Relaxed structures: Al6C3N2

A uniaxial stress strained Al6C3N2 along [1-100]. Positive strain is tensile. The atoms and the rest of the lattice relaxed, so that the only stress is the imposed one.

Al6C3N2 (R-3m), relaxed in r2SCAN (VASP):
{"group": "R-3m", "cell": {"a": 3.253, "c": 40.221}, "sites": [["Al", "6c", 0, 0, 0.0873], ["Al", "6c", 0, 0, 0.1893], ["Al", "6c", 0, 0, 0.3087], ["C", "3a", 0, 0, 0], ["C", "6c", 0, 0, 0.1349], ["N", "6c", 0, 0, 0.2636]]}

Al6C3N2 (R-3m), relaxed in GAM (VASP):
{"group": "R-3m", "cell": {"a": 3.265, "c": 40.126}, "sites": [["Al", "6c", 0, 0, 0.087], ["Al", "6c", 0, 0, 0.1889], ["Al", "6c", 0, 0, 0.3093], ["C", "3a", 0, 0, 0], ["C", "6c", 0, 0, 0.1348], ["N", "6c", 0, 0, 0.2638]]}

Al6C3N2 (R-3m), -1% uniaxial strain along [1-100], relaxed in r2SCAN (VASP):
{"group": "C2/m", "cell": {"a": 5.579, "b": 3.268, "c": 13.543, "beta": 97.92}, "sites": [["Al", "4i", 0.0871, 0, 0.2616], ["Al", "4i", 0.1909, 0, 0.5679], ["Al", "4i", 0.1918, 0.5, 0.0736], ["C", "2a", 0, 0, 0], ["C", "4i", 0.1357, 0, 0.4047], ["N", "4i", 0.2352, 0.5, 0.209]]}

Al6C3N2 (R-3m), -1% uniaxial strain along [1-100], relaxed in PBEsol (VASP):
{"group": "C2/m", "cell": {"a": 5.588, "b": 3.273, "c": 13.568, "beta": 97.89}, "sites": [["Al", "4i", 0.0872, 0, 0.2609], ["Al", "4i", 0.1911, 0, 0.5682], ["Al", "4i", 0.1917, 0.5, 0.0735], ["C", "2a", 0, 0, 0], ["C", "4i", 0.1358, 0, 0.4046], ["N", "4i", 0.2356, 0.5, 0.2095]]}

Al6C3N2 (R-3m), -1% uniaxial strain along [1-100], relaxed in GAM (VASP):
{"group": "C2/m", "cell": {"a": 5.598, "b": 3.278, "c": 13.518, "beta": 97.95}, "sites": [["Al", "4i", 0.0869, 0, 0.2611], ["Al", "4i", 0.1907, 0, 0.5667], ["Al", "4i", 0.1913, 0.5, 0.0724], ["C", "2a", 0, 0, 0], ["C", "4i", 0.1355, 0, 0.4043], ["N", "4i", 0.2354, 0.5, 0.2086]]}

Al6C3N2 (R-3m), -0.5% uniaxial strain along [1-100], relaxed in r2SCAN (VASP):
{"group": "C2/m", "cell": {"a": 5.607, "b": 3.262, "c": 13.54, "beta": 97.96}, "sites": [["Al", "4i", 0.0871, 0, 0.2617], ["Al", "4i", 0.1903, 0, 0.5678], ["Al", "4i", 0.1915, 0.5, 0.0737], ["C", "2a", 0, 0, 0], ["C", "4i", 0.1352, 0, 0.4048], ["N", "4i", 0.2357, 0.5, 0.2091]]}

Al6C3N2 (R-3m), -0.5% uniaxial strain along [1-100], relaxed in PBEsol (VASP):
{"group": "C2/m", "cell": {"a": 5.616, "b": 3.265, "c": 13.564, "beta": 97.94}, "sites": [["Al", "4i", 0.087, 0, 0.2609], ["Al", "4i", 0.1901, 0, 0.5682], ["Al", "4i", 0.1914, 0.5, 0.0735], ["C", "2a", 0, 0, 0], ["C", "4i", 0.1354, 0, 0.4047], ["N", "4i", 0.236, 0.5, 0.2095]]}

Al6C3N2 (R-3m), -0.5% uniaxial strain along [1-100], relaxed in GAM (VASP):
{"group": "C2/m", "cell": {"a": 5.626, "b": 3.271, "c": 13.513, "beta": 97.98}, "sites": [["Al", "4i", 0.087, 0, 0.261], ["Al", "4i", 0.1896, 0, 0.5668], ["Al", "4i", 0.191, 0.5, 0.0723], ["C", "2a", 0, 0, 0], ["C", "4i", 0.1352, 0, 0.4043], ["N", "4i", 0.2359, 0.5, 0.2086]]}

Al6C3N2 (R-3m), +0.5% uniaxial strain along [1-100], relaxed in r2SCAN (VASP):
{"group": "C2/m", "cell": {"a": 5.663, "b": 3.247, "c": 13.532, "beta": 98.01}, "sites": [["Al", "4i", 0.0872, 0, 0.2617], ["Al", "4i", 0.1884, 0, 0.5678], ["Al", "4i", 0.1908, 0.5, 0.0737], ["C", "2a", 0, 0, 0], ["C", "4i", 0.1346, 0, 0.4049], ["N", "4i", 0.2368, 0.5, 0.2092]]}

Al6C3N2 (R-3m), +0.5% uniaxial strain along [1-100], relaxed in PBEsol (VASP):
{"group": "C2/m", "cell": {"a": 5.672, "b": 3.251, "c": 13.553, "beta": 98.0}, "sites": [["Al", "4i", 0.087, 0, 0.2608], ["Al", "4i", 0.1886, 0, 0.5682], ["Al", "4i", 0.1909, 0.5, 0.0735], ["C", "2a", 0, 0, 0], ["C", "4i", 0.1345, 0, 0.4048], ["N", "4i", 0.2372, 0.5, 0.2097]]}

Al6C3N2 (R-3m), +0.5% uniaxial strain along [1-100], relaxed in GAM (VASP):
{"group": "C2/m", "cell": {"a": 5.683, "b": 3.257, "c": 13.504, "beta": 98.05}, "sites": [["Al", "4i", 0.0871, 0, 0.261], ["Al", "4i", 0.1881, 0, 0.5668], ["Al", "4i", 0.1906, 0.5, 0.0723], ["C", "2a", 0, 0, 0], ["C", "4i", 0.1344, 0, 0.4044], ["N", "4i", 0.2367, 0.5, 0.2087]]}

Al6C3N2 (R-3m), +1% uniaxial strain along [1-100], relaxed in r2SCAN (VASP):
{"group": "C2/m", "cell": {"a": 5.691, "b": 3.241, "c": 13.525, "beta": 98.06}, "sites": [["Al", "4i", 0.0871, 0, 0.2616], ["Al", "4i", 0.1878, 0, 0.5678], ["Al", "4i", 0.1904, 0.5, 0.0736], ["C", "2a", 0, 0, 0], ["C", "4i", 0.1342, 0, 0.405], ["N", "4i", 0.2371, 0.5, 0.2092]]}

Al6C3N2 (R-3m), +1% uniaxial strain along [1-100], relaxed in PBEsol (VASP):
{"group": "C2/m", "cell": {"a": 5.7, "b": 3.242, "c": 13.549, "beta": 98.04}, "sites": [["Al", "4i", 0.0868, 0, 0.2609], ["Al", "4i", 0.1874, 0, 0.5682], ["Al", "4i", 0.1905, 0.5, 0.0735], ["C", "2a", 0, 0, 0], ["C", "4i", 0.1342, 0, 0.4049], ["N", "4i", 0.2374, 0.5, 0.2097]]}

Al6C3N2 (R-3m), +1% uniaxial strain along [1-100], relaxed in GAM (VASP):
{"group": "C2/m", "cell": {"a": 5.711, "b": 3.249, "c": 13.502, "beta": 98.08}, "sites": [["Al", "4i", 0.0872, 0, 0.2611], ["Al", "4i", 0.1868, 0, 0.5667], ["Al", "4i", 0.1902, 0.5, 0.0724], ["C", "2a", 0, 0, 0], ["C", "4i", 0.1342, 0, 0.4045], ["N", "4i", 0.2369, 0.5, 0.2088]]}

Al6C3N2 (R-3m), +1% uniaxial strain along [1-100], other dimensions held, relaxed in r2SCAN (VASP):
{"group": "C2/m", "cell": {"a": 5.691, "b": 3.253, "c": 13.541, "beta": 98.05}, "sites": [["Al", "4i", 0.0871, 0, 0.2617], ["Al", "4i", 0.1882, 0, 0.5678], ["Al", "4i", 0.1906, 0.5, 0.0737], ["C", "2a", 0, 0, 0], ["C", "4i", 0.1345, 0, 0.405], ["N", "4i", 0.2369, 0.5, 0.2092]]}

Al6C3N2 (R-3m), +1% uniaxial strain along [1-100], other dimensions held, relaxed in PBEsol (VASP):
{"group": "C2/m", "cell": {"a": 5.7, "b": 3.259, "c": 13.562, "beta": 98.05}, "sites": [["Al", "4i", 0.0869, 0, 0.2609], ["Al", "4i", 0.1882, 0, 0.5682], ["Al", "4i", 0.1908, 0.5, 0.0735], ["C", "2a", 0, 0, 0], ["C", "4i", 0.1344, 0, 0.4049], ["N", "4i", 0.2373, 0.5, 0.2097]]}

Al6C3N2 (R-3m), +1% uniaxial strain along [1-100], other dimensions held, relaxed in GAM (VASP):
{"group": "C2/m", "cell": {"a": 5.711, "b": 3.265, "c": 13.51, "beta": 98.1}, "sites": [["Al", "4i", 0.0872, 0, 0.2611], ["Al", "4i", 0.1876, 0, 0.5668], ["Al", "4i", 0.1905, 0.5, 0.0723], ["C", "2a", 0, 0, 0], ["C", "4i", 0.1344, 0, 0.4045], ["N", "4i", 0.2367, 0.5, 0.2088]]}
